Crystal record: Ta5W4Ru (P4/mmm)

The starting structure is a calculated one from the Open Quantum Materials Database.

Method
Structure relaxed by r2SCAN in our DFT code. Relaxed separately: PBEsol (our DFT code) and the machine-learned potential SevenNet-0.

Computing times, on virtual CPUs of a shared AMD EPYC server
Method | k-points | One run
r2SCAN (our DFT code) | 10×10×2 | 72 s on 1 CPU
r2SCAN (VASP) | 10×10×2 | not given
PBEsol (our DFT code) | 10×10×2 | 40 s on 1 CPU
SCAN+rVV10 (VASP) | 10×10×2 | not given
r2SCAN+SOC (our DFT code) | 10×10×2 | 1.7 min on 2 CPUs
HSE06 (our DFT code) | 10×10×2 | 66 s on 6 CPUs
SevenNet-0 | n/a | under 1 s on 1 CPU
One run is the wall time to compute the 10-atom cell from scratch, at fixed geometry with those k-points, plus any analysis of its bands, orbitals and charges, which differs between methods.

The density of states is a broadened average over interpolated bands, and can be 20% or more from the value at the Fermi level itself.

Structure
The crystal is tetragonal, P4/mmm (No. 123), with a = 3.206 Å, c = 16.135 Å. Its sites are Ru 1d (1/2, 1/2, 1/2); Ta 1a (0, 0, 0), 2g (0, 0, 0.2021), 2g (0, 0, 0.4009); W 2h (1/2, 1/2, 0.1005), 2h (1/2, 1/2, 0.3024).

Stability
At 0 K, PBEsol finds no imaginary vibration at the zone centre, though SevenNet-0 finds a vibration that is very soft or unstable.

Properties
Formation energy (eV/atom): r2SCAN gives −0.193, PBEsol gives −0.174, SevenNet-0 gives −0.232
Volume per atom (Å³): r2SCAN gives 16.58, PBEsol gives 16.32, SevenNet-0 gives 16.92
Bulk modulus (GPa): PBEsol gives 268, SevenNet-0 gives 251
Density of states at E_F (states/eV per atom): r2SCAN gives 0.49, PBEsol gives 0.50
Shear modulus (GPa): PBEsol gives 98, SevenNet-0 gives 41
Debye temperature from elasticity (K): PBEsol gives 309, SevenNet-0 gives 205
Highest phonon at Γ (cm⁻¹): PBEsol gives 215, SevenNet-0 gives 151

It has no band gap in r2SCAN, and the states at the Fermi level are mainly W d and Ta d. It has none in HSE06 either.